Relaxed structures: HfTiS3Se

Biaxial strain was applied to HfTiS3Se in the (100) plane. Positive strain is tensile. Indices refer to the conventional cell of the ordered crystal (Pm). The atoms and the rest of the lattice relaxed, so that the only stress is the imposed one.

HfTiS3Se (Pm), relaxed in HSE06+D3 (VASP):
{"group": "Pm", "cell": {"a": 6.021, "b": 3.538, "c": 6.124, "beta": 90.1}, "sites": [["Hf", "1a", 0.0103, 0, 0.4967], ["S", "1a", 0.2314, 0, 0.845], ["S", "1a", 0.7738, 0, 0.1572], ["S", "1b", 0.243, 0.5, 0.3228], ["Se", "1b", 0.7395, 0.5, 0.677], ["Ti", "1b", 0.002, 0.5, 0.0013]]}

HfTiS3Se (Pm), +0.5% biaxial strain in the (100) plane, relaxed in HSE06+D3 (VASP):
{"group": "Pm", "cell": {"a": 6.01, "b": 3.556, "c": 6.155, "beta": 90.11}, "sites": [["Hf", "1a", 0.0103, 0, 0.4967], ["S", "1a", 0.2305, 0, 0.8449], ["S", "1a", 0.7747, 0, 0.1571], ["S", "1b", 0.2421, 0.5, 0.3229], ["Se", "1b", 0.7403, 0.5, 0.677], ["Ti", "1b", 0.0021, 0.5, 0.0014]]}

HfTiS3Se (Pm), +0.5% biaxial strain in the (100) plane, relaxed in rev-vdW-DF2 (VASP):
{"group": "Pm", "cell": {"a": 5.836, "b": 3.554, "c": 6.157, "beta": 90.0}, "sites": [["Hf", "1a", 0.0119, 0, 0.4955], ["S", "1a", 0.2406, 0, 0.8443], ["S", "1a", 0.7635, 0, 0.1589], ["S", "1b", 0.2539, 0.5, 0.3233], ["Se", "1b", 0.7282, 0.5, 0.6772], ["Ti", "1b", 0.0019, 0.5, 0.0007]]}

HfTiS3Se (Pm), +0.5% biaxial strain in the (100) plane, relaxed in r2SCAN+D3(BJ) (VASP):
{"group": "Pm", "cell": {"a": 5.862, "b": 3.567, "c": 6.174, "beta": 90.03}, "sites": [["Hf", "1a", 0.0114, 0, 0.4961], ["S", "1a", 0.2365, 0, 0.8438], ["S", "1a", 0.7678, 0, 0.159], ["S", "1b", 0.2488, 0.5, 0.3238], ["Se", "1b", 0.734, 0.5, 0.6762], ["Ti", "1b", 0.0016, 0.5, 0.0011]]}

HfTiS3Se (Pm), +1% biaxial strain in the (100) plane, relaxed in HSE06+D3 (VASP):
{"group": "Pm", "cell": {"a": 5.998, "b": 3.573, "c": 6.185, "beta": 90.1}, "sites": [["Hf", "1a", 0.0102, 0, 0.4966], ["S", "1a", 0.2298, 0, 0.8447], ["S", "1a", 0.7754, 0, 0.1571], ["S", "1b", 0.2413, 0.5, 0.323], ["Se", "1b", 0.741, 0.5, 0.6771], ["Ti", "1b", 0.0023, 0.5, 0.0015]]}

HfTiS3Se (Pm), +1% biaxial strain in the (100) plane, relaxed in rev-vdW-DF2 (VASP):
{"group": "Pm", "cell": {"a": 5.821, "b": 3.572, "c": 6.187, "beta": 90.01}, "sites": [["Hf", "1a", 0.0119, 0, 0.4954], ["S", "1a", 0.2399, 0, 0.8443], ["S", "1a", 0.7642, 0, 0.159], ["S", "1b", 0.2532, 0.5, 0.3235], ["Se", "1b", 0.7288, 0.5, 0.6773], ["Ti", "1b", 0.002, 0.5, 0.0006]]}

HfTiS3Se (Pm), +1% biaxial strain in the (100) plane, relaxed in r2SCAN+D3(BJ) (VASP):
{"group": "Pm", "cell": {"a": 5.852, "b": 3.585, "c": 6.205, "beta": 90.03}, "sites": [["Hf", "1a", 0.0114, 0, 0.4958], ["S", "1a", 0.2356, 0, 0.8438], ["S", "1a", 0.7686, 0, 0.1592], ["S", "1b", 0.2479, 0.5, 0.3241], ["Se", "1b", 0.7348, 0.5, 0.6764], ["Ti", "1b", 0.0017, 0.5, 0.0008]]}

HfTiS3Se (Pm), +1.5% biaxial strain in the (100) plane, relaxed in HSE06+D3 (VASP):
{"group": "Pm", "cell": {"a": 5.987, "b": 3.591, "c": 6.216, "beta": 90.12}, "sites": [["Hf", "1a", 0.0102, 0, 0.4966], ["S", "1a", 0.2289, 0, 0.8446], ["S", "1a", 0.7763, 0, 0.157], ["S", "1b", 0.2404, 0.5, 0.3232], ["Se", "1b", 0.7418, 0.5, 0.677], ["Ti", "1b", 0.0024, 0.5, 0.0016]]}

HfTiS3Se (Pm), +1.5% biaxial strain in the (100) plane, relaxed in rev-vdW-DF2 (VASP):
{"group": "Pm", "cell": {"a": 5.805, "b": 3.589, "c": 6.218, "beta": 90.01}, "sites": [["Hf", "1a", 0.0119, 0, 0.4953], ["S", "1a", 0.2392, 0, 0.8441], ["S", "1a", 0.7648, 0, 0.159], ["S", "1b", 0.2526, 0.5, 0.3236], ["Se", "1b", 0.7294, 0.5, 0.6773], ["Ti", "1b", 0.0021, 0.5, 0.0007]]}

HfTiS3Se (Pm), +1.5% biaxial strain in the (100) plane, relaxed in r2SCAN+D3(BJ) (VASP):
{"group": "Pm", "cell": {"a": 5.837, "b": 3.603, "c": 6.236, "beta": 90.03}, "sites": [["Hf", "1a", 0.0112, 0, 0.4959], ["S", "1a", 0.2349, 0, 0.8435], ["S", "1a", 0.7694, 0, 0.159], ["S", "1b", 0.2471, 0.5, 0.3242], ["Se", "1b", 0.7355, 0.5, 0.6764], ["Ti", "1b", 0.002, 0.5, 0.0011]]}

HfTiS3Se (Pm), +1.5% biaxial strain in the (100) plane, other dimensions held, relaxed in HSE06+D3 (VASP):
{"group": "Pm", "cell": {"a": 6.022, "b": 3.591, "c": 6.216, "beta": 90.1}, "sites": [["Hf", "1a", 0.0101, 0, 0.4966], ["S", "1a", 0.2277, 0, 0.8445], ["S", "1a", 0.7775, 0, 0.1571], ["S", "1b", 0.2391, 0.5, 0.3232], ["Se", "1b", 0.7431, 0.5, 0.6771], ["Ti", "1b", 0.0024, 0.5, 0.0015]]}

HfTiS3Se (Pm), +1.5% biaxial strain in the (100) plane, other dimensions held, relaxed in rev-vdW-DF2 (VASP):
{"group": "Pm", "cell": {"a": 5.849, "b": 3.589, "c": 6.218, "beta": 90.01}, "sites": [["Hf", "1a", 0.0119, 0, 0.5047], ["S", "1a", 0.2377, 0, 0.156], ["S", "1a", 0.7665, 0, 0.8409], ["S", "1b", 0.2508, 0.5, 0.6763], ["Se", "1b", 0.7311, 0.5, 0.3226], ["Ti", "1b", 0.002, 0.5, 0.9995]]}

HfTiS3Se (Pm), +1.5% biaxial strain in the (100) plane, other dimensions held, relaxed in r2SCAN+D3(BJ) (VASP):
{"group": "Pm", "cell": {"a": 5.878, "b": 3.603, "c": 6.236, "beta": 90.02}, "sites": [["Hf", "1a", 0.0113, 0, 0.4959], ["S", "1a", 0.2335, 0, 0.8434], ["S", "1a", 0.7708, 0, 0.1591], ["S", "1b", 0.2456, 0.5, 0.3242], ["Se", "1b", 0.7369, 0.5, 0.6764], ["Ti", "1b", 0.0018, 0.5, 0.001]]}
